Relaxed structures: Ag5Cu2

In Ag5Cu2, one Ag atom in 25 (site 3 of 3) was replaced by Li, Mg or Au. All runs used one cell of 35 atoms, in which the atoms and the lattice relaxed.

Li substituting for Ag (site 3 of 3) in Ag5Cu2 (I4/mmm), 1 in 25, relaxed in r2SCAN:
{"group": "I4", "cell": {"a": 6.423, "c": 26.357}, "sites": [["Ag", "2a", 0, 0, 0.2427], ["Ag", "2a", 0, 0, 0.4003], ["Ag", "2a", 0, 0, 0.557], ["Ag", "2a", 0, 0, 0.8221], ["Ag", "8c", 0.0995, 0.7009, 0.0566], ["Ag", "8c", 0.0995, 0.7012, 0.9008], ["Ag", "8c", 0.0999, 0.7002, 0.7428], ["Ag", "8c", 0.1007, 0.7001, 0.3217], ["Ag", "8c", 0.1021, 0.6984, 0.4786], ["Cu", "2a", 0, 0, 0.1232], ["Cu", "2a", 0, 0, 0.6759], ["Cu", "8c", 0.0996, 0.6996, 0.176], ["Cu", "8c", 0.101, 0.7002, 0.6235], ["Li", "2a", 0, 0, 0.9788]]}

Li substituting for Ag (site 3 of 3) in Ag5Cu2 (I4/mmm), 1 in 25, relaxed in PBEsol:
{"group": "I4", "cell": {"a": 6.348, "c": 26.191}, "sites": [["Ag", "2a", 0, 0, 0.2437], ["Ag", "2a", 0, 0, 0.4004], ["Ag", "2a", 0, 0, 0.556], ["Ag", "2a", 0, 0, 0.8226], ["Ag", "8c", 0.0995, 0.7008, 0.0557], ["Ag", "8c", 0.0996, 0.7009, 0.9007], ["Ag", "8c", 0.0998, 0.7002, 0.7437], ["Ag", "8c", 0.1007, 0.7001, 0.3222], ["Ag", "8c", 0.102, 0.6985, 0.4781], ["Cu", "2a", 0, 0, 0.1225], ["Cu", "2a", 0, 0, 0.6767], ["Cu", "8c", 0.0996, 0.6997, 0.1767], ["Cu", "8c", 0.1009, 0.7002, 0.6228], ["Li", "2a", 0, 0, 0.9781]]}

Mg substituting for Ag (site 3 of 3) in Ag5Cu2 (I4/mmm), 1 in 25, relaxed in r2SCAN (doubtful: the k-mesh, or the interpolation on it, may be too coarse):
{"group": "I4", "cell": {"a": 6.48, "c": 26.072}, "sites": [["Ag", "2a", 0, 0, 0.2423], ["Ag", "2a", 0, 0, 0.3997], ["Ag", "2a", 0, 0, 0.5579], ["Ag", "2a", 0, 0, 0.8213], ["Ag", "8c", 0.0996, 0.6997, 0.4788], ["Ag", "8c", 0.0999, 0.7001, 0.7423], ["Ag", "8c", 0.1002, 0.7, 0.0578], ["Ag", "8c", 0.1002, 0.7001, 0.321], ["Ag", "8c", 0.1003, 0.7002, 0.8999], ["Cu", "2a", 0, 0, 0.1238], ["Cu", "2a", 0, 0, 0.6759], ["Cu", "8c", 0.0996, 0.7003, 0.1759], ["Cu", "8c", 0.1003, 0.7002, 0.6243], ["Mg", "2a", 0, 0, 0.9791]]}

Mg substituting for Ag (site 3 of 3) in Ag5Cu2 (I4/mmm), 1 in 25, relaxed in PBEsol (doubtful: the k-mesh, or the interpolation on it, may be too coarse):
{"group": "I4", "cell": {"a": 6.408, "c": 25.879}, "sites": [["Ag", "2a", 0, 0, 0.2432], ["Ag", "2a", 0, 0, 0.3997], ["Ag", "2a", 0, 0, 0.557], ["Ag", "2a", 0, 0, 0.8217], ["Ag", "8c", 0.0991, 0.6996, 0.4783], ["Ag", "8c", 0.0998, 0.7001, 0.7432], ["Ag", "8c", 0.1002, 0.6997, 0.057], ["Ag", "8c", 0.1004, 0.6998, 0.8998], ["Ag", "8c", 0.1004, 0.7002, 0.3214], ["Cu", "2a", 0, 0, 0.1233], ["Cu", "2a", 0, 0, 0.6767], ["Cu", "8c", 0.0995, 0.7001, 0.1766], ["Cu", "8c", 0.1005, 0.7005, 0.6237], ["Mg", "2a", 0, 0, 0.9784]]}

Au substituting for Ag (site 3 of 3) in Ag5Cu2 (I4/mmm), 1 in 25, relaxed in r2SCAN:
{"group": "I4", "cell": {"a": 6.438, "c": 26.371}, "sites": [["Ag", "2a", 0, 0, 0.2426], ["Ag", "2a", 0, 0, 0.4001], ["Ag", "2a", 0, 0, 0.5573], ["Ag", "2a", 0, 0, 0.821], ["Ag", "8c", 0.0996, 0.7, 0.3214], ["Ag", "8c", 0.0998, 0.6999, 0.0575], ["Ag", "8c", 0.0999, 0.6998, 0.8999], ["Ag", "8c", 0.1001, 0.6999, 0.7426], ["Ag", "8c", 0.1007, 0.7006, 0.4786], ["Au", "2a", 0, 0, 0.9785], ["Cu", "2a", 0, 0, 0.1243], ["Cu", "2a", 0, 0, 0.6761], ["Cu", "8c", 0.0995, 0.7, 0.6239], ["Cu", "8c", 0.1002, 0.6999, 0.1761]]}

Au substituting for Ag (site 3 of 3) in Ag5Cu2 (I4/mmm), 1 in 25, relaxed in PBEsol:
{"group": "I4", "cell": {"a": 6.362, "c": 26.202}, "sites": [["Ag", "2a", 0, 0, 0.2436], ["Ag", "2a", 0, 0, 0.4], ["Ag", "2a", 0, 0, 0.5564], ["Ag", "2a", 0, 0, 0.8216], ["Ag", "8c", 0.0996, 0.6999, 0.3219], ["Ag", "8c", 0.0999, 0.7, 0.0565], ["Ag", "8c", 0.0999, 0.6999, 0.8999], ["Ag", "8c", 0.1001, 0.6999, 0.7436], ["Ag", "8c", 0.1005, 0.7005, 0.4781], ["Au", "2a", 0, 0, 0.9781], ["Cu", "2a", 0, 0, 0.1235], ["Cu", "2a", 0, 0, 0.6768], ["Cu", "8c", 0.0996, 0.6999, 0.6232], ["Cu", "8c", 0.1002, 0.7, 0.1768]]}
